Relaxed structures: MoO3

The amount of Pt in MoO3 was varied, by putting it in place of one Mo atom in cells of 32 and 16 atoms. In each cell the atoms and the lattice relaxed.

Pt substituting for Mo in MoO3 (P21/m), 12.5% Pt, spin-polarized, relaxed in r2SCAN+rVV10:
32
Lattice="0 -7.4516 0 2.1576 3.7258 6.8342 -7.6708 3.7258 0.0476" pbc="T T T"
O 0.032 -6.595 0.898
O -3.807 -2.829 0.92
O 0.032 -2.719 0.898
O -3.807 0.967 0.92
O -1.827 -4.657 1.198
Pt 0.141 -4.657 1.243
O -5.641 -0.931 1.167
O -1.911 -0.931 1.265
O -5.668 2.794 1.335
Mo -3.597 -4.657 1.475
Mo -3.688 -0.931 1.479
Mo 0.243 -0.931 1.526
O 0.103 -4.657 3.043
O -3.79 -0.931 3.148
O -3.674 2.794 3.142
O 0.111 -0.931 3.188
O -1.751 -2.821 3.767
O -5.657 0.963 3.781
O -1.751 0.958 3.767
O -5.657 4.625 3.781
Mo -5.757 0.904 5.447
Mo -1.926 0.934 5.43
Mo -5.757 4.685 5.447
Mo -1.926 4.655 5.43
O -3.667 0.944 5.648
O -3.667 4.645 5.648
O 0.19 -2.786 5.669
O 0.19 0.923 5.669
O -1.682 -0.931 5.903
O -1.655 2.794 5.918
O -5.5 6.52 5.902
O -5.49 2.794 6.057

Pt substituting for Mo in MoO3 (P21/m), 12.5% Pt, spin-polarized, relaxed in rVV10:
32
Lattice="0 -7.5312 0 2.1837 3.7656 7.0021 -7.7612 3.7656 0.048" pbc="T T T"
O 0.027 -6.675 0.912
O -3.852 -2.861 0.946
O 0.027 -2.74 0.912
O -3.852 0.978 0.946
O -1.856 -4.707 1.225
O -5.705 -0.941 1.192
Pt 0.14 -4.707 1.28
O -1.933 -0.941 1.302
O -5.736 2.824 1.387
Mo -3.647 -4.707 1.518
Mo -3.733 -0.941 1.513
Mo 0.239 -0.941 1.572
O 0.101 -4.707 3.106
O -3.842 -0.941 3.205
O -3.704 2.824 3.207
O 0.1 -0.941 3.255
O -1.774 -2.855 3.877
O -5.718 0.983 3.888
O -1.774 0.972 3.877
O -5.718 4.666 3.888
Mo -5.817 0.916 5.577
Mo -1.94 0.944 5.562
Mo -5.817 4.733 5.577
Mo -1.94 4.704 5.562
O 0.195 -2.816 5.803
O 0.195 0.933 5.803
O -3.706 0.954 5.785
O -3.706 4.694 5.785
O -1.703 -0.941 6.04
O -5.564 6.59 6.029
O -1.674 2.824 6.067
O -5.552 2.824 6.203

Pt substituting for Mo in MoO3 (P21/m), 25% Pt, spin-polarized, relaxed in r2SCAN+rVV10:
16
Lattice="3.7904 3.772 -0.0499 3.7904 -3.772 -0.0499 -2.0765 0 -6.7645" pbc="T T T"
O 1.759 -2.875 -5.932
O 1.759 0.989 -5.932
O -0.162 -0.943 -5.637
Pt 1.793 -0.943 -5.567
O 3.733 -0.943 -5.592
Mo 1.813 2.829 -5.298
O 1.739 -0.943 -3.763
O 1.895 2.829 -3.63
O 3.708 -2.703 -3.121
O 3.708 0.817 -3.121
Mo 3.585 -2.851 -1.458
Mo 3.585 0.965 -1.458
O 1.851 0.903 -1.199
O 5.642 0.983 -1.249
O 3.77 2.829 -1.092
O 3.859 -0.943 -0.865

Pt substituting for Mo in MoO3 (P21/m), 25% Pt, spin-polarized, relaxed in rVV10:
16
Lattice="3.8335 3.8081 -0.048 3.8335 -3.8081 -0.048 -2.1058 0 -6.9405" pbc="T T T"
O 1.768 -2.909 -6.077
O 1.768 1.005 -6.077
O -0.179 -0.952 -5.785
Pt 1.802 -0.952 -5.707
O 3.772 -0.952 -5.714
Mo 1.825 2.856 -5.414
O 1.741 -0.952 -3.864
O 1.916 2.856 -3.724
O 3.746 -2.725 -3.189
O 3.746 0.821 -3.189
Mo 3.638 -2.874 -1.505
Mo 3.638 0.97 -1.505
O 5.711 0.995 -1.278
O 1.878 0.909 -1.23
O 3.808 2.856 -1.141
O 3.91 -0.952 -0.893
